Relaxed structures: Ta5RhPt4

Films of Ta5RhPt4 with (101) faces were cut to different thicknesses. Each has the bulk's composition, and bare surfaces. Indices refer to the conventional cell of the ordered crystal (P4/mmm). On the tetragonal axes of the simpler crystal in which Rh and Pt aren't told apart, (101) is of the type {501}. The in-plane lattice was held at the bulk's, and all atoms relaxed.

Ta5RhPt4 (P4/mmm), relaxed in PBEsol:
{"group": "P4/mmm", "cell": {"a": 2.799, "c": 20.155}, "sites": [["Pt", "2h", 0.5, 0.5, 0.1008], ["Pt", "2h", 0.5, 0.5, 0.3019], ["Rh", "1d", 0.5, 0.5, 0.5], ["Ta", "1a", 0, 0, 0], ["Ta", "2g", 0, 0, 0.2017], ["Ta", "2g", 0, 0, 0.4043]]}

The (101) surface of Ta5RhPt4 (P4/mmm), 5.5 Å film, relaxed in r2SCAN:
20
Lattice="20.4721 0 0 0 2.8119 0 0 0 18.0146" pbc="T T F"
Ta 11.676 0 6.729
Pt 2.199 1.406 6.659
Pt 5.856 1.406 6.965
Ta 16.073 0 7.234
Pt 13.796 1.406 7.651
Rh 9.785 1.406 7.753
Ta 0.288 0 7.897
Pt 18.343 1.406 7.877
Ta 3.904 0 8.179
Ta 7.488 0 8.583
Ta 11.822 0 9.432
Ta 15.406 0 9.836
Ta 19.022 0 10.117
Pt 0.967 1.406 10.138
Rh 9.524 1.406 10.261
Pt 5.514 1.406 10.364
Ta 3.237 0 10.78
Pt 13.454 1.406 11.049
Ta 7.634 0 11.286
Pt 17.111 1.406 11.356

The (101) surface of Ta5RhPt4 (P4/mmm), 5.5 Å film, relaxed in PBEsol:
20
Lattice="20.3486 0 0 0 2.7993 0 0 0 18.0146" pbc="T T F"
Ta 11.576 0 6.698
Pt 2.165 1.4 6.71
Ta 15.96 0 7.112
Pt 5.719 1.4 7.071
Pt 13.697 1.4 7.596
Rh 9.712 1.4 7.757
Ta 0.214 0 7.869
Pt 18.159 1.4 7.929
Ta 3.792 0 8.301
Ta 7.421 0 8.611
Ta 11.772 0 9.404
Ta 15.401 0 9.714
Ta 18.98 0 10.146
Pt 1.034 1.4 10.086
Rh 9.481 1.4 10.258
Pt 5.496 1.4 10.418
Ta 3.233 0 10.902
Pt 13.475 1.4 10.943
Ta 7.617 0 11.317
Pt 17.028 1.4 11.305

The (101) surface of Ta5RhPt4 (P4/mmm), 8.3 Å film, relaxed in r2SCAN:
30
Lattice="20.4721 0 0 0 2.8119 0 0 0 20.7872" pbc="T T F"
Pt 2.07 1.406 6.534
Ta 11.768 0 6.556
Ta 16.119 0 7.005
Pt 5.79 1.406 7.254
Rh 9.793 1.406 7.661
Ta 0.036 0 7.751
Pt 13.85 1.406 7.777
Ta 3.629 0 8.298
Pt 18.138 1.406 8.282
Ta 7.684 0 8.755
Ta 11.588 0 9.174
Ta 15.602 0 9.581
Pt 1.509 1.406 9.67
Pt 5.465 1.406 10.03
Ta 19.697 0 10.394
Rh 9.461 1.406 10.394
Pt 13.458 1.406 10.757
Pt 17.414 1.406 11.117
Ta 3.321 0 11.206
Ta 7.335 0 11.613
Ta 11.238 0 12.032
Ta 15.294 0 12.489
Pt 0.784 1.406 12.506
Ta 18.887 0 13.036
Pt 5.073 1.406 13.011
Rh 9.13 1.406 13.126
Pt 13.132 1.406 13.533
Ta 2.803 0 13.782
Ta 7.155 0 14.231
Pt 16.853 1.406 14.253

The (101) surface of Ta5RhPt4 (P4/mmm), 8.3 Å film, relaxed in PBEsol:
30
Lattice="20.3486 0 0 0 2.7993 0 0 0 20.7872" pbc="T T F"
Ta 11.717 0 6.581
Pt 2.026 1.4 6.559
Ta 15.994 0 7.034
Pt 5.761 1.4 7.277
Ta 20.341 0 7.747
Rh 9.754 1.4 7.675
Pt 13.757 1.4 7.865
Ta 3.602 0 8.287
Pt 17.989 1.4 8.325
Ta 7.647 0 8.759
Ta 11.518 0 9.198
Ta 15.527 0 9.616
Pt 1.486 1.4 9.631
Pt 5.42 1.4 10.013
Ta 19.578 0 10.394
Rh 9.404 1.4 10.394
Pt 13.388 1.4 10.775
Ta 3.281 0 11.171
Pt 17.323 1.4 11.157
Ta 7.29 0 11.59
Ta 11.161 0 12.028
Ta 15.206 0 12.5
Pt 0.819 1.4 12.462
Pt 5.051 1.4 12.922
Ta 18.816 0 13.041
Rh 9.055 1.4 13.112
Pt 13.047 1.4 13.51
Ta 2.814 0 13.754
Ta 7.091 0 14.206
Pt 16.782 1.4 14.228

The (101) surface of Ta5RhPt4 (P4/mmm), 11.1 Å film, relaxed in r2SCAN:
40
Lattice="20.4721 0 0 0 2.8119 0 0 0 23.5599" pbc="T T F"
Pt 1.999 1.406 6.397
Ta 11.817 0 6.56
Ta 16.112 0 7.061
Pt 5.754 1.406 7.152
Rh 9.811 1.406 7.625
Ta 0.01 0 7.678
Pt 13.859 1.406 7.874
Ta 3.601 0 8.103
Pt 18.117 1.406 8.382
Ta 7.654 0 8.583
Ta 11.576 0 9.179
Pt 1.542 1.406 9.531
Ta 15.687 0 9.658
Pt 5.491 1.406 9.968
Ta 19.727 0 10.392
Rh 9.323 1.406 10.352
Pt 13.417 1.406 10.795
Ta 3.326 0 11.132
Pt 17.487 1.406 11.302
Ta 7.364 0 11.637
Ta 11.171 0 11.923
Pt 1.048 1.406 12.258
Ta 15.209 0 12.428
Pt 5.118 1.406 12.765
Ta 19.28 0 13.168
Rh 9.212 1.406 13.208
Pt 13.044 1.406 13.591
Ta 2.848 0 13.902
Pt 16.993 1.406 14.029
Ta 6.959 0 14.381
Ta 10.881 0 14.977
Pt 0.418 1.406 15.178
Ta 14.934 0 15.457
Pt 4.676 1.406 15.686
Ta 18.525 0 15.881
Rh 8.724 1.406 15.935
Pt 12.781 1.406 16.408
Ta 2.423 0 16.499
Ta 6.718 0 17
Pt 16.536 1.406 17.163

The (101) surface of Ta5RhPt4 (P4/mmm), 11.1 Å film, relaxed in PBEsol:
40
Lattice="20.3486 0 0 0 2.7993 0 0 0 23.5599" pbc="T T F"
Ta 11.769 0 6.599
Pt 1.94 1.4 6.595
Ta 15.962 0 7.114
Pt 5.807 1.4 7.157
Rh 9.78 1.4 7.645
Ta 20.209 0 7.699
Pt 13.753 1.4 7.969
Ta 3.685 0 8.146
Pt 17.909 1.4 8.472
Ta 7.648 0 8.615
Ta 11.511 0 9.223
Pt 1.508 1.4 9.426
Ta 15.582 0 9.73
Pt 5.459 1.4 9.947
Ta 19.58 0 10.399
Rh 9.3 1.4 10.368
Pt 13.339 1.4 10.85
Ta 3.287 0 11.074
Pt 17.373 1.4 11.398
Ta 7.318 0 11.61
Ta 11.105 0 11.95
Pt 1.051 1.4 12.162
Ta 15.136 0 12.486
Pt 5.084 1.4 12.71
Ta 19.192 0 13.161
Rh 9.123 1.4 13.192
Pt 12.964 1.4 13.613
Ta 2.841 0 13.83
Pt 16.915 1.4 14.134
Ta 6.912 0 14.336
Ta 10.775 0 14.945
Pt 0.515 1.4 15.088
Ta 14.739 0 15.414
Pt 4.67 1.4 15.591
Ta 18.563 0 15.861
Rh 8.643 1.4 15.915
Ta 2.461 0 16.445
Pt 12.616 1.4 16.403
Ta 6.654 0 16.961
Pt 16.483 1.4 16.965
